IrRh2Ga3 (P4/mmm)

The starting structure is a calculated one from the Alexandria database (agm003437906).

r2SCAN: meta-GGA DFT (our DFT code), gave the structure
HSE06: hybrid DFT (our DFT code), relaxed for itself

Computing times, on virtual CPUs of a shared AMD EPYC server
Method | k-points | One run
r2SCAN (our DFT code) | 12×12×4 | 46 s on 1 CPU
MS1 (VASP) | 12×12×4 | not given
rSCAN (VASP) | 12×12×4 | not given
HSE06 (our DFT code) | 10×10×3 | 34 s on 4 CPUs
PBEsol+DMFT (w2dynamics) | 16×16×6 | not given
One run is the wall time to compute the 6-atom cell from scratch, at fixed geometry with those k-points, plus any analysis of its bands, orbitals and charges, which differs between methods. DMFT's k-points and times are for primitive cells, which can have fewer atoms, and one run covers its bands and all the iterations of its loop.

The plasma energy is the unscreened one, from the bands' slopes on the Fermi surface, which was sampled on a fine grid of its own, and not on the k-mesh. It is not the plasmon's energy, which is shifted by transitions between bands. Among metals that have been measured, Drude fits to optical data mostly come within 10% of such values for simple and noble metals. They are up to about 40% lower for transition metals and their compounds, and lower still for strongly correlated ones. The mean over directions is a root mean square. Spin-orbit coupling can matter with Ir: in tests on metals with 5d elements, it lowered the plasma energy by 5% typically and 17% at most. The resistivity is only the part that phonons cause in a perfect, ordered crystal, by the Boltzmann equation with harmonic phonons and no thermal expansion. In tests, half of 74 compounds measured 1.1 to 2 times r2SCAN's value, or 1.2 to 2.1 times PBEsol's, in part from their defects. A quarter measured more, carbides often several times as much, and a few about a third less than was computed. Spin-orbit coupling is left out, and can matter with Ir: in tests with Ta, W, Re, Ir and Pt, leaving it out put the resistivity 4 to 36% low. The mean over directions is the inverse of the mean conductivity, and is near a polycrystal's value. HSE06 tends to make a metal's bands too wide and its moments too large, so a GGA is often nearer to measurement.

The crystal is tetragonal (P4/mmm). Its primitive cell in POSCAR format:
IrRh2Ga3
1.0
3.0084 0 0
0 3.0084 0
0 0 9.0438
Ga Rh Ir
3 2 1
Direct
0.5 0.5 0.5
0.5 0.5 0.1696
0.5 0.5 0.8304
0 0 0.3342
0 0 0.6658
0 0 0

Formation energy (eV/atom): r2SCAN gives −0.631, HSE06 gives −0.811
Volume per atom (Å³): r2SCAN gives 13.64, HSE06 gives 13.59
Resistivity from phonons at 300 K (mean over directions), in μΩ cm: r2SCAN gives 14.7
Drude plasma energy (mean over directions), in eV: r2SCAN gives 4.71

It has no band gap in r2SCAN. It has none in HSE06 either. Local-orbital BLYP in the program SIESTA disagrees on the volume per atom, giving 15.09 Å³. Dynamical mean-field theory (PBEsol+DMFT in w2dynamics; U = 4.5 eV and J = 0.67 eV on Rh d) describes the paramagnet at 600 K. Such results depend on U and J. The paramagnet is a Fermi liquid. It has a mass enhancement of 1.1 and no large unscreened d moment.

At 0 K, r2SCAN finds no imaginary vibration in a supercell of 192 atoms.